Relaxed structures: In4P2AsSb

Biaxial strain was applied to In4P2AsSb in the (0001) plane. Positive strain is tensile. Indices refer to the conventional cell of the ordered crystal (P3m1). The atoms and the rest of the lattice relaxed, so that the only stress is the imposed one.

In4P2AsSb (P3m1), relaxed in WC (GPAW):
{"group": "P3m1", "cell": {"a": 4.287, "c": 14.119}, "sites": [["As", "1a", 0, 0, 0.6982], ["In", "1a", 0, 0, 0.5129], ["In", "1a", 0, 0, 0.996], ["In", "1b", "1/3", "2/3", 0.2313], ["In", "1b", "1/3", "2/3", 0.7611], ["P", "1a", 0, 0, 0.1777], ["P", "1b", "1/3", "2/3", 0.942], ["Sb", "1b", "1/3", "2/3", 0.4308]]}

In4P2AsSb (P3m1), relaxed in vdW-DF2 (VASP):
{"group": "P3m1", "cell": {"a": 4.486, "c": 14.81}, "sites": [["As", "1a", 0, 0, 0.6981], ["In", "1a", 0, 0, 0.5125], ["In", "1a", 0, 0, 0.9963], ["In", "1b", "1/3", "2/3", 0.2314], ["In", "1b", "1/3", "2/3", 0.7617], ["P", "1a", 0, 0, 0.1769], ["P", "1b", "1/3", "2/3", 0.9416], ["Sb", "1b", "1/3", "2/3", 0.4314]]}

In4P2AsSb (P3m1), relaxed in r2SCANh+SOC (our DFT code):
{"group": "P3m1", "cell": {"a": 4.3, "c": 14.197}, "sites": [["As", "1a", 0, 0, 0.6977], ["In", "1a", 0, 0, 0.5126], ["In", "1a", 0, 0, 0.9966], ["In", "1b", "1/3", "2/3", 0.2327], ["In", "1b", "1/3", "2/3", 0.7602], ["P", "1a", 0, 0, 0.1776], ["P", "1b", "1/3", "2/3", 0.9409], ["Sb", "1b", "1/3", "2/3", 0.4317]]}

In4P2AsSb (P3m1), -1% biaxial strain in the (0001) plane, relaxed in r2SCAN (our DFT code):
{"group": "P3m1", "cell": {"a": 4.272, "c": 14.31}, "sites": [["As", "1a", 0, 0, 0.6971], ["In", "1a", 0, 0, 0.5133], ["In", "1a", 0, 0, 0.9971], ["In", "1b", "1/3", "2/3", 0.2332], ["In", "1b", "1/3", "2/3", 0.7609], ["P", "1a", 0, 0, 0.1769], ["P", "1b", "1/3", "2/3", 0.9404], ["Sb", "1b", "1/3", "2/3", 0.4309]]}

In4P2AsSb (P3m1), -1% biaxial strain in the (0001) plane, relaxed in PBEsol (our DFT code):
{"group": "P3m1", "cell": {"a": 4.253, "c": 14.225}, "sites": [["As", "1a", 0, 0, 0.6978], ["In", "1a", 0, 0, 0.5139], ["In", "1a", 0, 0, 0.9965], ["In", "1b", "1/3", "2/3", 0.2316], ["In", "1b", "1/3", "2/3", 0.7619], ["P", "1a", 0, 0, 0.1769], ["P", "1b", "1/3", "2/3", 0.9413], ["Sb", "1b", "1/3", "2/3", 0.43]]}

In4P2AsSb (P3m1), -1% biaxial strain in the (0001) plane, relaxed in WC (GPAW):
{"group": "P3m1", "cell": {"a": 4.244, "c": 14.205}, "sites": [["As", "1a", 0, 0, 0.6975], ["In", "1a", 0, 0, 0.5136], ["In", "1a", 0, 0, 0.9967], ["In", "1b", "1/3", "2/3", 0.2321], ["In", "1b", "1/3", "2/3", 0.7618], ["P", "1a", 0, 0, 0.1771], ["P", "1b", "1/3", "2/3", 0.9413], ["Sb", "1b", "1/3", "2/3", 0.43]]}

In4P2AsSb (P3m1), -1% biaxial strain in the (0001) plane, relaxed in vdW-DF2 (VASP):
{"group": "P3m1", "cell": {"a": 4.441, "c": 14.878}, "sites": [["As", "1a", 0, 0, 0.6977], ["In", "1a", 0, 0, 0.5132], ["In", "1a", 0, 0, 0.9968], ["In", "1b", "1/3", "2/3", 0.2316], ["In", "1b", "1/3", "2/3", 0.7623], ["P", "1a", 0, 0, 0.1765], ["P", "1b", "1/3", "2/3", 0.9412], ["Sb", "1b", "1/3", "2/3", 0.4307]]}

In4P2AsSb (P3m1), -1% biaxial strain in the (0001) plane, relaxed in r2SCANh+SOC (our DFT code):
{"group": "P3m1", "cell": {"a": 4.256, "c": 14.275}, "sites": [["As", "1a", 0, 0, 0.6971], ["In", "1a", 0, 0, 0.5134], ["In", "1a", 0, 0, 0.9971], ["In", "1b", "1/3", "2/3", 0.2333], ["In", "1b", "1/3", "2/3", 0.7609], ["P", "1a", 0, 0, 0.177], ["P", "1b", "1/3", "2/3", 0.9404], ["Sb", "1b", "1/3", "2/3", 0.4308]]}

In4P2AsSb (P3m1), -1% biaxial strain in the (0001) plane, relaxed in LDA (CP2K):
{"group": "P3m1", "cell": {"a": 4.223, "c": 14.131}, "sites": [["As", "1a", 0, 0, 0.6974], ["In", "1a", 0, 0, 0.5135], ["In", "1a", 0, 0, 0.9967], ["In", "1b", "1/3", "2/3", 0.2321], ["In", "1b", "1/3", "2/3", 0.7617], ["P", "1a", 0, 0, 0.1771], ["P", "1b", "1/3", "2/3", 0.9413], ["Sb", "1b", "1/3", "2/3", 0.4302]]}

In4P2AsSb (P3m1), -2% biaxial strain in the (0001) plane, relaxed in r2SCAN (our DFT code):
{"group": "P3m1", "cell": {"a": 4.228, "c": 14.39}, "sites": [["As", "1a", 0, 0, 0.6965], ["In", "1a", 0, 0, 0.5141], ["In", "1a", 0, 0, 0.9977], ["In", "1b", "1/3", "2/3", 0.2338], ["In", "1b", "1/3", "2/3", 0.7616], ["P", "1a", 0, 0, 0.1763], ["P", "1b", "1/3", "2/3", 0.9399], ["Sb", "1b", "1/3", "2/3", 0.4301]]}

In4P2AsSb (P3m1), -2% biaxial strain in the (0001) plane, relaxed in PBEsol (our DFT code):
{"group": "P3m1", "cell": {"a": 4.21, "c": 14.315}, "sites": [["As", "1a", 0, 0, 0.6969], ["In", "1a", 0, 0, 0.5145], ["In", "1a", 0, 0, 0.9974], ["In", "1b", "1/3", "2/3", 0.2328], ["In", "1b", "1/3", "2/3", 0.7623], ["P", "1a", 0, 0, 0.1763], ["P", "1b", "1/3", "2/3", 0.9405], ["Sb", "1b", "1/3", "2/3", 0.4294]]}

In4P2AsSb (P3m1), -2% biaxial strain in the (0001) plane, relaxed in WC (GPAW):
{"group": "P3m1", "cell": {"a": 4.201, "c": 14.295}, "sites": [["As", "1a", 0, 0, 0.6966], ["In", "1a", 0, 0, 0.5141], ["In", "1a", 0, 0, 0.9976], ["In", "1b", "1/3", "2/3", 0.2332], ["In", "1b", "1/3", "2/3", 0.7623], ["P", "1a", 0, 0, 0.1764], ["P", "1b", "1/3", "2/3", 0.9404], ["Sb", "1b", "1/3", "2/3", 0.4294]]}

In4P2AsSb (P3m1), -2% biaxial strain in the (0001) plane, relaxed in vdW-DF2 (VASP):
{"group": "P3m1", "cell": {"a": 4.397, "c": 14.95}, "sites": [["As", "1a", 0, 0, 0.6973], ["In", "1a", 0, 0, 0.5139], ["In", "1a", 0, 0, 0.9973], ["In", "1b", "1/3", "2/3", 0.2319], ["In", "1b", "1/3", "2/3", 0.763], ["P", "1a", 0, 0, 0.176], ["P", "1b", "1/3", "2/3", 0.9408], ["Sb", "1b", "1/3", "2/3", 0.4299]]}

In4P2AsSb (P3m1), -2% biaxial strain in the (0001) plane, relaxed in r2SCANh+SOC (our DFT code):
{"group": "P3m1", "cell": {"a": 4.213, "c": 14.354}, "sites": [["As", "1a", 0, 0, 0.6964], ["In", "1a", 0, 0, 0.5142], ["In", "1a", 0, 0, 0.9977], ["In", "1b", "1/3", "2/3", 0.2339], ["In", "1b", "1/3", "2/3", 0.7616], ["P", "1a", 0, 0, 0.1763], ["P", "1b", "1/3", "2/3", 0.9398], ["Sb", "1b", "1/3", "2/3", 0.43]]}

In4P2AsSb (P3m1), -2% biaxial strain in the (0001) plane, relaxed in LDA (CP2K):
{"group": "P3m1", "cell": {"a": 4.18, "c": 14.22}, "sites": [["As", "1a", 0, 0, 0.6965], ["In", "1a", 0, 0, 0.514], ["In", "1a", 0, 0, 0.9976], ["In", "1b", "1/3", "2/3", 0.2332], ["In", "1b", "1/3", "2/3", 0.7622], ["P", "1a", 0, 0, 0.1765], ["P", "1b", "1/3", "2/3", 0.9404], ["Sb", "1b", "1/3", "2/3", 0.4296]]}

In4P2AsSb (P3m1), -3% biaxial strain in the (0001) plane, relaxed in r2SCAN (our DFT code):
{"group": "P3m1", "cell": {"a": 4.185, "c": 14.472}, "sites": [["As", "1a", 0, 0, 0.6958], ["In", "1a", 0, 0, 0.5149], ["In", "1a", 0, 0, 0.9983], ["In", "1b", "1/3", "2/3", 0.2345], ["In", "1b", "1/3", "2/3", 0.7624], ["P", "1a", 0, 0, 0.1757], ["P", "1b", "1/3", "2/3", 0.9393], ["Sb", "1b", "1/3", "2/3", 0.4292]]}

In4P2AsSb (P3m1), -3% biaxial strain in the (0001) plane, relaxed in PBEsol (our DFT code):
{"group": "P3m1", "cell": {"a": 4.167, "c": 14.406}, "sites": [["As", "1a", 0, 0, 0.6959], ["In", "1a", 0, 0, 0.5149], ["In", "1a", 0, 0, 0.9983], ["In", "1b", "1/3", "2/3", 0.2342], ["In", "1b", "1/3", "2/3", 0.7628], ["P", "1a", 0, 0, 0.1757], ["P", "1b", "1/3", "2/3", 0.9396], ["Sb", "1b", "1/3", "2/3", 0.4288]]}

In4P2AsSb (P3m1), -3% biaxial strain in the (0001) plane, relaxed in WC (GPAW):
{"group": "P3m1", "cell": {"a": 4.158, "c": 14.384}, "sites": [["As", "1a", 0, 0, 0.6957], ["In", "1a", 0, 0, 0.5147], ["In", "1a", 0, 0, 0.9984], ["In", "1b", "1/3", "2/3", 0.2343], ["In", "1b", "1/3", "2/3", 0.7628], ["P", "1a", 0, 0, 0.1758], ["P", "1b", "1/3", "2/3", 0.9396], ["Sb", "1b", "1/3", "2/3", 0.4287]]}

In4P2AsSb (P3m1), -3% biaxial strain in the (0001) plane, relaxed in vdW-DF2 (VASP):
{"group": "P3m1", "cell": {"a": 4.352, "c": 15.024}, "sites": [["As", "1a", 0, 0, 0.6968], ["In", "1a", 0, 0, 0.5146], ["In", "1a", 0, 0, 0.9978], ["In", "1b", "1/3", "2/3", 0.2322], ["In", "1b", "1/3", "2/3", 0.7637], ["P", "1a", 0, 0, 0.1754], ["P", "1b", "1/3", "2/3", 0.9404], ["Sb", "1b", "1/3", "2/3", 0.4291]]}

In4P2AsSb (P3m1), -3% biaxial strain in the (0001) plane, relaxed in r2SCANh+SOC (our DFT code):
{"group": "P3m1", "cell": {"a": 4.17, "c": 14.436}, "sites": [["As", "1a", 0, 0, 0.6958], ["In", "1a", 0, 0, 0.5149], ["In", "1a", 0, 0, 0.9983], ["In", "1b", "1/3", "2/3", 0.2345], ["In", "1b", "1/3", "2/3", 0.7624], ["P", "1a", 0, 0, 0.1757], ["P", "1b", "1/3", "2/3", 0.9392], ["Sb", "1b", "1/3", "2/3", 0.4292]]}

In4P2AsSb (P3m1), -3% biaxial strain in the (0001) plane, relaxed in LDA (CP2K):
{"group": "P3m1", "cell": {"a": 4.137, "c": 14.31}, "sites": [["As", "1a", 0, 0, 0.6956], ["In", "1a", 0, 0, 0.5145], ["In", "1a", 0, 0, 0.9984], ["In", "1b", "1/3", "2/3", 0.2345], ["In", "1b", "1/3", "2/3", 0.7626], ["P", "1a", 0, 0, 0.1758], ["P", "1b", "1/3", "2/3", 0.9395], ["Sb", "1b", "1/3", "2/3", 0.429]]}

In4P2AsSb (P3m1), -3% biaxial strain in the (0001) plane, other dimensions held, relaxed in r2SCAN (our DFT code):
{"group": "P3m1", "cell": {"a": 4.185, "c": 14.232}, "sites": [["As", "1a", 0, 0, 0.6965], ["In", "1a", 0, 0, 0.5144], ["In", "1a", 0, 0, 0.9977], ["In", "1b", "1/3", "2/3", 0.2337], ["In", "1b", "1/3", "2/3", 0.7618], ["P", "1a", 0, 0, 0.1764], ["P", "1b", "1/3", "2/3", 0.94], ["Sb", "1b", "1/3", "2/3", 0.4295]]}

In4P2AsSb (P3m1), -3% biaxial strain in the (0001) plane, other dimensions held, relaxed in PBEsol (our DFT code):
{"group": "P3m1", "cell": {"a": 4.167, "c": 14.143}, "sites": [["As", "1a", 0, 0, 0.697], ["In", "1a", 0, 0, 0.5147], ["In", "1a", 0, 0, 0.9974], ["In", "1b", "1/3", "2/3", 0.2326], ["In", "1b", "1/3", "2/3", 0.7625], ["P", "1a", 0, 0, 0.1764], ["P", "1b", "1/3", "2/3", 0.9408], ["Sb", "1b", "1/3", "2/3", 0.4287]]}

In4P2AsSb (P3m1), -3% biaxial strain in the (0001) plane, other dimensions held, relaxed in WC (GPAW):
{"group": "P3m1", "cell": {"a": 4.158, "c": 14.123}, "sites": [["As", "1a", 0, 0, 0.6966], ["In", "1a", 0, 0, 0.5143], ["In", "1a", 0, 0, 0.9976], ["In", "1b", "1/3", "2/3", 0.2331], ["In", "1b", "1/3", "2/3", 0.7624], ["P", "1a", 0, 0, 0.1765], ["P", "1b", "1/3", "2/3", 0.9407], ["Sb", "1b", "1/3", "2/3", 0.4288]]}

In4P2AsSb (P3m1), -3% biaxial strain in the (0001) plane, other dimensions held, relaxed in vdW-DF2 (VASP):
{"group": "P3m1", "cell": {"a": 4.352, "c": 14.81}, "sites": [["As", "1a", 0, 0, 0.6971], ["In", "1a", 0, 0, 0.5141], ["In", "1a", 0, 0, 0.9974], ["In", "1b", "1/3", "2/3", 0.2321], ["In", "1b", "1/3", "2/3", 0.7631], ["P", "1a", 0, 0, 0.176], ["P", "1b", "1/3", "2/3", 0.9408], ["Sb", "1b", "1/3", "2/3", 0.4294]]}

In4P2AsSb (P3m1), -3% biaxial strain in the (0001) plane, other dimensions held, relaxed in r2SCANh+SOC (our DFT code):
{"group": "P3m1", "cell": {"a": 4.17, "c": 14.199}, "sites": [["As", "1a", 0, 0, 0.6965], ["In", "1a", 0, 0, 0.5145], ["In", "1a", 0, 0, 0.9977], ["In", "1b", "1/3", "2/3", 0.2336], ["In", "1b", "1/3", "2/3", 0.7619], ["P", "1a", 0, 0, 0.1764], ["P", "1b", "1/3", "2/3", 0.94], ["Sb", "1b", "1/3", "2/3", 0.4293]]}

In4P2AsSb (P3m1), -3% biaxial strain in the (0001) plane, other dimensions held, relaxed in LDA (CP2K):
{"group": "P3m1", "cell": {"a": 4.137, "c": 14.05}, "sites": [["As", "1a", 0, 0, 0.6966], ["In", "1a", 0, 0, 0.5141], ["In", "1a", 0, 0, 0.9976], ["In", "1b", "1/3", "2/3", 0.2331], ["In", "1b", "1/3", "2/3", 0.7623], ["P", "1a", 0, 0, 0.1766], ["P", "1b", "1/3", "2/3", 0.9407], ["Sb", "1b", "1/3", "2/3", 0.429]]}
